Computed properties of Sn2ZrHfO6 (P4/mmm)

Sn2ZrHfO6 was built from Pb2ZrTiO6 (P4/mmm; itself made from PbTiO3 by substitution) by replacing Ti by Hf, then replacing Pb by Sn.

Our DFT code relaxed the cell in PBE, with our DFT code's soft PAW datasets, plane waves to 420 eV, Gaussian smearing of 0.02 eV. That geometry also served for the hybrid HSEsol (our DFT code). A copy was also relaxed with the machine-learned potential MACE-MPA-0.

Computing times, on virtual CPUs of a shared Intel Xeon (Granite Rapids) server
Method | k-points | One run
PBE (our DFT code) | 6×6×3 | 12 s on 1 CPU
mBJ (VASP) | 6×6×3 | not given
HSEsol (our DFT code) | 4×4×2 | 3.1 min on 1 CPU
MACE-MPA-0 | n/a | under 1 s on 1 CPU
One run is the wall time to compute the 10-atom cell from scratch, at fixed geometry with those k-points, plus any analysis of its bands, orbitals and charges, which differs between methods.

A machine-learned potential finds that this structure, once disturbed, distorts and gains at least 126 meV per atom.

The crystal is tetragonal (P4/mmm). Its primitive cell in JSON:
{"lattice_angstrom": [[4.1617, 0.0, 0.0], [0.0, 4.1617, 0.0], [0.0, 0.0, 8.3252]], "species": ["O", "O", "O", "O", "O", "O", "Hf", "Zr", "Sn", "Sn"], "fractional": [[0.0, 0.5, 0.0], [0.5, 0.0, 0.0], [0.5, 0.5, 0.7509], [0.0, 0.5, 0.5], [0.5, 0.0, 0.5], [0.5, 0.5, 0.2491], [0.5, 0.5, 0.0], [0.5, 0.5, 0.5], [0.0, 0.0, 0.7506], [0.0, 0.0, 0.2494]]}

Property | PBE | HSEsol | MACE-MPA-0
Band gap (eV) | 1.78 | 2.62 | n/a
Formation energy (eV/atom) | −2.332 | n/a | −2.501
Volume per atom (Å³) | 14.42 | n/a | 14.46
Highest TO phonon at Γ (cm⁻¹) | 738 | n/a | 745

In PBE the gap is direct; the valence edge is mainly O p and Sn s; the conduction edge is mainly Sn p.

At 0 K, PBE finds it unstable, with imaginary vibration at the zone centre (down to 172i cm⁻¹).